Relaxed structures: Cr2O5

In Cr2O5, every Cr atom was replaced by Mo or W. Each began in the structure of Cr2O5, and the atoms and the lattice relaxed within its symmetry.

Cr2O5 (Pmmn), relaxed in LDA (SIESTA) (doubtful):
{"group": "Pmmn", "origin": 2, "cell": {"a": 3.507, "b": 11.024, "c": 4.134}, "sites": [["Cr", "4e", 0.25, 0.5993, 0.3806], ["O", "2b", 0.25, 0.75, 0.4822], ["O", "4e", 0.25, 0.0676, 0.5054], ["O", "4e", 0.25, 0.6004, 0.0029]]}

Mo2O5 (Cmmm), unstable to distortion according to a learned potential, relaxed in LDA (SIESTA):
{"group": "Cmmm", "cell": {"a": 3.677, "b": 12.904, "c": 3.761}, "sites": [["Mo", "4j", 0, 0.3569, 0.5], ["O", "2c", 0, 0.5, 0.5], ["O", "4i", 0, 0.3551, 0], ["O", "4j", 0, 0.191, 0.5]]}

W2O5 (Cmmm), relaxed in rev-vdW-DF2 (VASP):
{"group": "Cmmm", "cell": {"a": 3.957, "b": 12.102, "c": 3.81}, "sites": [["O", "2c", 0, 0.5, 0.5], ["O", "4i", 0, 0.3396, 0], ["O", "4j", 0, 0.1654, 0.5], ["W", "4j", 0, 0.3449, 0.5]]}

W2O5 (Cmmm), relaxed in LDA (SIESTA):
{"group": "Cmmm", "cell": {"a": 3.905, "b": 11.88, "c": 3.764}, "sites": [["O", "2c", 0, 0.5, 0.5], ["O", "4i", 0, 0.338, 0], ["O", "4j", 0, 0.1637, 0.5], ["W", "4j", 0, 0.3438, 0.5]]}

W2O5 (Pmmn), held on the lattice of Cr2O5, relaxed in rev-vdW-DF2 (VASP):
{"group": "Pmmn", "origin": 2, "cell": {"a": 3.551, "b": 11.047, "c": 4.557}, "sites": [["O", "2b", 0.25, 0.75, 0.3887], ["O", "4e", 0.25, 0.0751, 0.515], ["O", "4e", 0.25, 0.595, 0.9204], ["W", "4e", 0.25, 0.5891, 0.303]]}

W2O5 (Pmmn), held on the lattice of Cr2O5, relaxed in LDA (SIESTA) (doubtful: it relaxed to a cell whose proportions differ from the given one's by over 8%):
{"group": "Pmmn", "origin": 2, "cell": {"a": 3.506, "b": 11.018, "c": 4.144}, "sites": [["O", "2b", 0.25, 0.75, 0.3928], ["O", "4e", 0.25, 0.0769, 0.5091], ["O", "4e", 0.25, 0.5961, 0.8911], ["W", "4e", 0.25, 0.5913, 0.31]]}
